Relaxed structures: Hf2S2SeTe

In Hf2S2SeTe, every Hf atom was replaced by Zr or Sn. Each began in the structure of Hf2S2SeTe, and the atoms and the lattice relaxed within its symmetry.

Hf2S2SeTe (P3m1), relaxed in PBE+D3(BJ) (VASP):
{"group": "P3m1", "cell": {"a": 3.679, "c": 12.204}, "sites": [["Hf", "1b", "1/3", "2/3", 0.5054], ["Hf", "1b", "1/3", "2/3", 0.9846], ["S", "1a", 0, 0, 0.3886], ["S", "1c", "2/3", "1/3", 0.6216], ["Se", "1a", 0, 0, 0.8572], ["Te", "1c", "2/3", "1/3", 0.1426]]}

Hf2S2SeTe (P3m1), relaxed in optB88-vdW (CP2K):
{"group": "P3m1", "cell": {"a": 3.736, "c": 12.378}, "sites": [["Hf", "1b", "1/3", "2/3", 0.5066], ["Hf", "1b", "1/3", "2/3", 0.9835], ["S", "1a", 0, 0, 0.3934], ["S", "1c", "2/3", "1/3", 0.6193], ["Se", "1a", 0, 0, 0.8591], ["Te", "1c", "2/3", "1/3", 0.1381]]}

Zr2S2SeTe (P3m1), relaxed in optB88-vdW (CP2K):
{"group": "P3m1", "cell": {"a": 3.766, "c": 12.465}, "sites": [["S", "1a", 0, 0, 0.3928], ["S", "1c", "2/3", "1/3", 0.6197], ["Se", "1a", 0, 0, 0.8586], ["Te", "1c", "2/3", "1/3", 0.1393], ["Zr", "1b", "1/3", "2/3", 0.5065], ["Zr", "1b", "1/3", "2/3", 0.9831]]}

Sn2S2SeTe (P3m1), relaxed in optB88-vdW (CP2K):
{"group": "P3m1", "cell": {"a": 3.903, "c": 12.315}, "sites": [["S", "1a", 0, 0, 0.3901], ["S", "1c", "2/3", "1/3", 0.6262], ["Se", "1a", 0, 0, 0.8517], ["Sn", "1b", "1/3", "2/3", 0.5086], ["Sn", "1b", "1/3", "2/3", 0.9824], ["Te", "1c", "2/3", "1/3", 0.1411]]}
